Computed properties of Cu10Zn8InSn (I4/mmm)

Cu10Zn8InSn was built from Cu5Zn4In (P4/mmm) by replacing 50% of the In by Sn in an ordered pattern.

Method
We optimised the atoms and lattice with plane-wave r2SCAN in our DFT code, keeping the symmetry. For comparison we relaxed it with the hybrid HSE06 (our DFT code), the machine-learned potential MACE-MPA-0 and r2SCAN+D3(BJ) (our DFT code).

Computing times, on virtual CPUs of a shared AMD EPYC server
Method | k-points | One run
r2SCAN (our DFT code) | 7×7×7 | 2.5 min on 2 CPUs
r2SCAN (VASP) | 7×7×7 | not given
TM (VASP) | 7×7×7 | not given
r2SCAN+D3(BJ) (our DFT code) | 7×7×7 | 82 s on 2 CPUs
HSE06 (our DFT code) | 7×7×7 | 1.7 min on 16 CPUs
MACE-MPA-0 | n/a | under 1 s on 1 CPU
One run is the wall time to compute the 20-atom cell from scratch, at fixed geometry with those k-points, plus any analysis of its bands, orbitals and charges, which differs between methods.

A machine-learned potential finds that this structure, once disturbed, distorts and gains at least 21 meV per atom. HSE06 tends to make a metal's bands too wide and its moments too large, so a GGA is often nearer to measurement. The density of states is a broadened average over interpolated bands, and can be 20% or more from the value at the Fermi level itself.

Structure
{"space_group": "I4/mmm (No. 139)", "abc_angstrom": [4.266, 4.266, 29.428], "angles": [90, 90, 90], "sites": [["Cu", "4d", 0, 0.5, 0.25], ["Cu", "8g", 0, 0.5, 0.1551], ["Cu", "8g", 0, 0.5, 0.0626], ["Zn", "4e", 0, 0, 0.2968], ["Zn", "4e", 0, 0, 0.2029], ["Zn", "4e", 0, 0, 0.3904], ["Zn", "4e", 0, 0, 0.1088], ["Sn", "2b", 0, 0, 0.5], ["In", "2a", 0, 0, 0]]}

Properties
Method | Formation energy (eV/atom) | Volume per atom (Å³) | Density of states within 0.4 eV of E_F (states/eV per atom)
r2SCAN | −0.036 | 13.39 | 0.21
HSE06 | −0.073 | 13.94 | 0.18
MACE-MPA-0 | −0.033 | 13.95 | n/a
r2SCAN+D3(BJ) | −0.041 | 13.07 | 0.21

It has no band gap in r2SCAN. It has none in HSE06 either.

Stability
At 0 K, PBEsol in our DFT code finds it unstable, with imaginary vibration at the zone centre (down to 48i cm⁻¹).